Relaxed structures: Ge5SiC2

Films of Ge5SiC2 with (11-20) faces were cut to different thicknesses. Each has the bulk's composition, and bare surfaces. Indices refer to the conventional cell of the ordered crystal (P3m1). The in-plane lattice was held at the bulk's, and all atoms relaxed.

Ge5SiC2 (P3m1), relaxed in PBEsol (GPAW):
{"group": "P3m1", "cell": {"a": 3.587, "c": 12.03}, "sites": [["C", "1a", 0, 0, 0.0744], ["C", "1c", "2/3", "1/3", 0.8608], ["Ge", "1a", 0, 0, 0.6042], ["Ge", "1a", 0, 0, 0.909], ["Ge", "1b", "1/3", "2/3", 0.1226], ["Ge", "1b", "1/3", "2/3", 0.3269], ["Ge", "1c", "2/3", "1/3", 0.6942], ["Si", "1a", 0, 0, 0.4081]]}

The (11-20) surface of Ge5SiC2 (P3m1), 3.6 Å film, relaxed in PBEsol (GPAW):
16
Lattice="12.0301 0 0 0 6.2124 0 0 0 14.7934" pbc="T T F"
Ge 4.94 3.293 5.923
Ge 8.059 1.398 6.001
Si 7.002 3.193 7.11
C 1.954 1.54 7.157
Ge 10.184 1.452 7.163
C 11.158 3.047 7.193
Ge 0.994 3.115 7.24
Ge 3.831 1.599 7.266
Ge 3.831 4.705 7.527
Ge 0.994 0.009 7.554
C 1.954 4.647 7.636
Ge 10.184 4.559 7.631
C 11.158 6.154 7.6
Si 7.002 0.086 7.684
Ge 8.059 4.504 8.792
Ge 4.94 0.187 8.871

The (11-20) surface of Ge5SiC2 (P3m1), 5.4 Å film, relaxed in PBEsol (GPAW):
24
Lattice="12.0301 0 0 0 6.2124 0 0 0 16.5869" pbc="T T F"
Ge 8.123 0.84 5.934
Ge 4.711 2.68 5.988
Ge 3.717 4.866 6.618
Ge 1.076 3.158 6.823
Ge 10.354 1.399 6.93
Si 6.985 2.817 6.871
C 1.84 4.968 6.907
C 11.213 3.094 7.543
Ge 1.19 0.042 8.293
Ge 4.88 0.096 8.293
C 11.204 0.176 8.293
Si 7.235 0.689 8.293
C 1.842 1.972 8.293
Ge 3.791 2.281 8.293
Ge 7.891 4.562 8.293
Ge 10.29 4.663 8.293
C 11.213 3.094 9.044
Ge 10.354 1.399 9.657
Si 6.985 2.817 9.716
C 1.84 4.968 9.68
Ge 1.076 3.158 9.763
Ge 3.717 4.866 9.969
Ge 4.711 2.68 10.599
Ge 8.123 0.84 10.653

The (11-20) surface of Ge5SiC2 (P3m1), 7.2 Å film, relaxed in PBEsol (GPAW):
32
Lattice="12.0301 0 0 0 6.2124 0 0 0 18.3803" pbc="T T F"
Ge 4.689 2.685 5.678
Ge 8.224 0.92 5.803
Si 6.987 2.796 6.605
Ge 3.744 4.725 6.713
C 11.109 3.126 6.958
C 1.881 4.925 7.029
Ge 10.296 1.399 7.11
Ge 0.947 3.264 7.121
Si 7.149 0.416 8.03
Ge 3.818 2.191 8.054
Ge 7.941 4.332 8.236
Ge 1.182 0.025 8.326
Ge 4.813 0.01 8.267
C 11.184 0.097 8.309
C 1.828 1.994 8.314
Ge 10.449 4.369 8.312
Ge 7.941 1.226 10.145
Ge 10.449 1.263 10.069
Ge 1.182 3.131 10.054
Ge 4.813 3.116 10.113
C 11.184 3.203 10.071
C 1.828 5.1 10.067
Ge 3.818 5.297 10.326
Si 7.149 3.523 10.351
Ge 0.947 0.158 11.259
Ge 10.296 4.505 11.27
C 11.109 0.02 11.423
C 1.881 1.819 11.351
Ge 3.744 1.619 11.668
Si 6.987 5.902 11.775
Ge 8.224 4.026 12.578
Ge 4.689 5.791 12.702

The (11-20) surface of Ge5SiC2 (P3m1), 9.0 Å film, relaxed in PBEsol (GPAW):
40
Lattice="12.0301 0 0 0 6.2124 0 0 0 20.1738" pbc="T T F"
Ge 4.631 2.593 5.7
Ge 8.28 0.841 5.795
Si 6.999 2.719 6.542
Ge 3.692 4.71 6.592
C 11.098 3.102 6.989
C 1.857 4.914 7.054
Ge 10.276 1.394 7.173
Ge 0.928 3.257 7.188
Si 7.162 0.379 8.01
Ge 4.804 0.015 8.081
Ge 3.774 2.183 8.087
Ge 7.963 4.31 8.072
C 11.186 0.069 8.418
C 1.798 1.988 8.423
Ge 10.459 4.314 8.41
Ge 1.174 6.208 8.413
Ge 8.066 1.213 10.087
Ge 10.577 1.197 10.087
Ge 4.781 3.087 10.087
Ge 1.158 3.176 10.087
C 11.136 3.28 10.087
Si 7.122 3.388 10.087
C 1.788 5.221 10.087
Ge 3.815 5.274 10.087
C 11.186 0.069 11.756
C 1.798 1.988 11.751
Ge 10.459 4.314 11.764
Ge 1.174 6.208 11.761
Ge 4.804 0.015 12.092
Ge 3.774 2.183 12.087
Ge 7.963 4.31 12.102
Si 7.162 0.379 12.163
Ge 10.276 1.394 13.001
Ge 0.928 3.257 12.986
C 1.857 4.914 13.12
C 11.098 3.102 13.185
Si 6.999 2.719 13.632
Ge 3.692 4.71 13.582
Ge 8.28 0.841 14.379
Ge 4.631 2.593 14.474
